Cr6FeCo5 (Immm)

Cr6FeCo5 was built from Mn6FeCo5 (Immm) by replacing Mn by Cr.

VASP relaxed the cell in PBEsol, with PBE PAW potentials (Cr_pv, Fe, Co), a 500 eV cutoff, Gaussian smearing of 0.1 eV.

Computing times, on virtual CPUs of a shared Intel Xeon server
Method | k-points | One run
PBEsol (VASP) | 8×8×8 | not given
PBEsol+DMFT (w2dynamics) | 10×10×10 | 20 min on 16 CPUs
One run is the wall time to compute the 12-atom cell from scratch, at fixed geometry with those k-points, plus any analysis of its bands, orbitals and charges, which differs between methods. DMFT's k-points and times are for primitive cells, which can have fewer atoms, and one run covers its bands and all the iterations of its loop.

The density of states is a broadened average over interpolated bands, and can be 20% or more from the value at the Fermi level itself. The spins were started parallel, and another order may lie lower.

data_Cr6FeCo5
_symmetry_space_group_name_H-M 'Immm'
_symmetry_Int_Tables_number 71
_cell_length_a 3.965
_cell_length_b 5.602
_cell_length_c 11.9
_cell_angle_alpha 90
_cell_angle_beta 90
_cell_angle_gamma 90
loop_
_atom_site_label
_atom_site_fract_x
_atom_site_fract_y
_atom_site_fract_z
Cr1 0 0.2483 0
Cr2 0 0.2508 0.334
Fe1 0.5 0 0
Co1 0 0 0.5
Co2 0 0 0.1667
Co3 0 0.5 0.1664

Property | PBEsol
Formation energy (eV/atom) | 0.191
Spin moment per atom (μB) | 1.36
Volume per atom (Å³) | 11.01
Density of states within 0.4 eV of E_F (states/eV per atom) | 1.12

It has no band gap in PBEsol, and the states at the Fermi level are mainly Cr d and Co d. The machine-learned potential MACE-MPA-0 has no result, as it relaxes the crystal to another structure. Dynamical mean-field theory (PBEsol+DMFT in w2dynamics; U = 7.3 eV and J = 0.88 eV on Co d; U = 4.5 eV and J = 0.7 eV on Cr d; U = 6.6 eV and J = 0.82 eV on Fe d) describes the paramagnet at 600 K. Such results depend on U and J. The paramagnet is a metal whose quasiparticles are damped, so its mass enhancement is rough. It has a mass enhancement of 3.1 and unscreened d moments of up to 1.7 μB.

In PBEsol it is unstable against its elements.